Computed properties of Ag2CdSnS2Se2 (Ama2)

This crystal was modelled from Ag2CdSnS2Se2 (Fmm2) by rearranging the Ag and Sn atoms into a pattern of space group Ama2.

The geometry is from r2SCAN (VASP, 450 eV cutoff) under symmetry constraints. Values from PBEsol (VASP) and the machine-learned potential PET-MAD-S 1.6 follow a separate relaxation.

Computing times, on virtual CPUs of a shared Intel Xeon server
Method | k-points | One run
r2SCAN (VASP) | 4×4×4 | 3.8 min on 6 CPUs
PBEsol (VASP) | 4×4×4 | 4.4 min on 2 CPUs
TASK (VASP) | 4×4×4 | 45 min on 2 CPUs
PET-MAD-S 1.6 | n/a | under 1 s on 1 CPU
One run is the wall time to compute the 16-atom cell from scratch, at fixed geometry with those k-points, plus any analysis of its bands, orbitals and charges, which differs between methods.

The formation energy's elemental references include the S8 molecule. The density of states is a broadened average over interpolated bands, and can be 20% or more from the value at the Fermi level itself.

The crystal is orthorhombic (Ama2). Its primitive cell in extended XYZ format, in Å:
16
Lattice="0 -4.1636 -6.03 0 -4.1636 6.03 -8.4822 0 0" pbc="T T T"
S -6.415 -4.078 4.67
S -2.174 -4.249 -1.36
S -2.067 -4.078 4.67
S -6.308 -4.249 -1.36
Se -4.241 -2.262 1.453
Se 0 -6.215 1.632
Se -4.241 -6.275 1.632
Se 0 -1.901 1.453
Ag -6.362 -2.082 0.028
Ag -2.121 -2.082 0.028
Ag -4.241 -3.951 3.394
Ag 0 -4.376 -2.636
Sn -2.121 -6.245 0.024
Sn -6.362 -6.245 0.024
Cd -4.241 -4.531 -2.901
Cd 0 -3.796 3.129

At 0 K, PET-MAD-S 1.6 finds a vibration that is very soft or unstable. In r2SCAN another ordering, of space group Fmm2, lies 96 meV/atom lower.

Property | r2SCAN | PBEsol | PET-MAD-S 1.6
Formation energy (eV/atom) | −0.333 | −0.234 | −0.338
Volume per atom (Å³) | 26.62 | 25.69 | 26.69
Density of states within 0.4 eV of E_F (states/eV per atom) | 0.26 | 0.32 | n/a

It has no band gap in r2SCAN, and the states at the Fermi level are mainly Se p and Ag d.